Relaxed structures: W3MoSi8

In W3MoSi8, one Si atom in 16 (next to 1 Mo, 5 Si and 4 W) was replaced by Al, Ni or Ge. All runs used one cell of 24 atoms, in which the atoms and the lattice relaxed.

Al substituting for Si (next to 1 Mo, 5 Si and 4 W) in W3MoSi8 (Pmmm), 1 in 16, relaxed in PBE (GPAW):
24
Lattice="6.4549 0 0 0 -6.4629 0 -3.2275 0 -7.9254" pbc="T T T"
W -3.207 -4.867 -7.904
W -0.02 -4.867 -7.904
W -3.207 -1.596 -7.904
W -0.02 -1.596 -7.904
Si -1.614 -3.231 -6.608
Si 1.614 -3.231 -6.648
Si -1.614 0 -6.604
Si 1.614 0 -6.604
Si 0.001 -4.84 -5.275
Si 3.226 -4.84 -5.275
Si 0.001 -1.623 -5.275
Si 3.226 -1.623 -5.275
Mo -1.614 -3.231 -3.992
Mo 1.614 -3.231 -3.975
W 1.614 0 -3.956
W 4.841 0 -3.96
Si -0.005 -4.84 -2.654
Si 3.232 -4.84 -2.654
Si -0.005 -1.623 -2.654
Si 3.232 -1.623 -2.654
Si 1.614 -3.231 -1.307
Al 4.841 -3.231 -1.341
Si 1.614 0 -1.319
Si 4.841 0 -1.307

Ni substituting for Si (next to 1 Mo, 5 Si and 4 W) in W3MoSi8 (Pmmm), 1 in 16, relaxed in PBE (GPAW):
24
Lattice="6.4167 0 0 0 -6.4226 0 -3.2083 0 -7.9593" pbc="T T T"
W -3.183 -4.844 -7.944
W -0.026 -4.844 -7.944
W -3.183 -1.578 -7.944
W -0.026 -1.578 -7.944
Si 1.604 -3.211 -6.75
Si -1.604 -3.211 -6.641
Si -1.604 0 -6.607
Si 1.604 0 -6.63
Si 0.016 -4.811 -5.292
Si 3.192 -4.811 -5.292
Si 0.016 -1.612 -5.292
Si 3.192 -1.612 -5.292
Mo -1.604 -3.211 -4.053
Mo 1.604 -3.211 -3.983
W 1.604 0 -3.981
W 4.813 0 -3.976
Si -0.073 -4.739 -2.62
Si 3.281 -4.739 -2.62
Si -0.073 -1.683 -2.62
Si 3.281 -1.683 -2.62
Ni 4.813 -3.211 -1.39
Si 1.604 0 -1.36
Si 1.604 -3.211 -1.321
Si 4.813 0 -1.317

Ge substituting for Si (next to 1 Mo, 5 Si and 4 W) in W3MoSi8 (Pmmm), 1 in 16, relaxed in PBE (GPAW):
24
Lattice="6.4774 0 0 0 -6.4712 0 -3.2387 0 -7.8989" pbc="T T T"
W -3.228 -4.863 -7.888
W -0.011 -4.863 -7.888
W -3.228 -1.608 -7.888
W -0.011 -1.608 -7.888
Si -1.619 -3.236 -6.59
Si 1.619 -3.236 -6.574
Si -1.619 0 -6.58
Si 1.619 0 -6.589
Si -0.005 -4.849 -5.254
Si 3.243 -4.849 -5.254
Si -0.005 -1.622 -5.254
Si 3.243 -1.622 -5.254
Mo -1.619 -3.236 -3.973
W 1.619 0 -3.956
Mo 1.619 -3.236 -3.948
W 4.858 0 -3.943
Si 0.018 -4.869 -2.659
Si 3.22 -4.869 -2.659
Si 0.018 -1.602 -2.659
Si 3.22 -1.602 -2.659
Si 1.619 -3.236 -1.301
Ge 4.858 -3.236 -1.326
Si 1.619 0 -1.3
Si 4.858 0 -1.302
